Relaxed structures: TaS2

In a sheet of TaS2, a fraction x of the S atoms was replaced by Se. Every composition used one cell of 12 atoms with 8 of these sites, and the atoms and the in-plane lattice relaxed.

A sheet of Ta2SeS3, relaxed in PBEsol (VASP):
12
Lattice="6.6621 -0.0116 0 -3.3411 5.7638 0 0 0 16.1791" pbc="T T F"
Se 3.328 3.831 6.366
S 4.989 0.952 6.526
S -0.011 3.844 6.526
S 1.672 0.952 6.597
Ta 6.625 0.01 8.09
Ta -1.635 2.861 8.08
Ta 1.624 2.897 8.09
Ta 0.026 5.737 8.099
S 3.332 3.828 9.582
S 4.991 0.956 9.653
S -0.013 3.84 9.653
Se 1.667 0.955 9.813

A sheet of Ta2Se3S, relaxed in PBEsol (VASP):
12
Lattice="6.7931 -0.0153 0 -3.4098 5.8753 0 0 0 16.2679" pbc="T T F"
Se 3.382 3.908 6.394
Se 5.1 0.961 6.48
Se 0 3.908 6.48
S 1.687 0.979 6.621
Ta 3.343 0.023 8.131
Ta 1.744 2.9 8.134
Ta 5.035 2.953 8.136
Ta -3.358 5.845 8.134
S 3.379 3.909 9.647
Se 5.101 0.962 9.788
Se -0.001 3.907 9.788
Se 1.69 0.978 9.874
